Relaxed structures: FePt

The outermost plane of Fe on both faces of a (110) film of FePt was replaced by Si, Mn or Ni. The film has 12 atoms in its cell. They relaxed, at the in-plane lattice that an earlier step gave it.

A (110) film of FePt, about 11 Å thick ({100} on the underlying cubic axes), spin-polarized, relaxed in PBEsol (VASP):
12
Lattice="3.7208 0 0 0 3.7943 0 0 0 22.4858" pbc="T T F"
Pt 1.86 0 6.528
Fe 0 1.897 6.592
Fe 0 0 8.368
Pt 1.86 1.897 8.404
Pt 1.86 0 10.296
Fe 0 1.897 10.298
Fe 0 0 12.187
Pt 1.86 1.897 12.19
Pt 1.86 0 14.082
Fe 0 1.897 14.118
Fe 0 0 15.894
Pt 1.86 1.897 15.958

A (110) film of FePt, about 11 Å thick ({100} on the underlying cubic axes), with Si for the outermost Fe, spin-polarized, relaxed in PBEsol (VASP):
12
Lattice="3.7208 0 0 0 3.7943 0 0 0 22.4303" pbc="T T F"
Pt 1.86 0 6.445
Si 0 1.897 6.659
Fe 0 0 8.399
Pt 1.86 1.897 8.375
Pt 1.86 0 10.261
Fe 0 1.897 10.26
Fe 0 0 12.17
Pt 1.86 1.897 12.17
Fe 0 1.897 14.031
Pt 1.86 0 14.055
Si 0 0 15.771
Pt 1.86 1.897 15.985

A (110) film of FePt, about 11 Å thick ({100} on the underlying cubic axes), with Mn for the outermost Fe, spin-polarized, relaxed in PBEsol (VASP):
12
Lattice="3.7208 0 0 0 3.7943 0 0 0 22.4303" pbc="T T F"
Mn 0 1.897 6.38
Pt 1.86 0 6.482
Fe 0 0 8.401
Pt 1.86 1.897 8.376
Fe 0 1.897 10.247
Pt 1.86 0 10.272
Fe 0 0 12.183
Pt 1.86 1.897 12.159
Fe 0 1.897 14.029
Pt 1.86 0 14.055
Pt 1.86 1.897 15.949
Mn 0 0 16.05

A (110) film of FePt, about 11 Å thick ({100} on the underlying cubic axes), with Ni for the outermost Fe, spin-polarized, relaxed in PBEsol (VASP):
12
Lattice="3.7208 0 0 0 3.7943 0 0 0 22.4303" pbc="T T F"
Pt 1.86 0 6.523
Ni 0 1.897 6.622
Fe 0 0 8.288
Pt 1.86 1.897 8.385
Pt 1.86 0 10.267
Fe 0 1.897 10.296
Fe 0 0 12.134
Pt 1.86 1.897 12.163
Pt 1.86 0 14.045
Fe 0 1.897 14.143
Ni 0 0 15.809
Pt 1.86 1.897 15.907
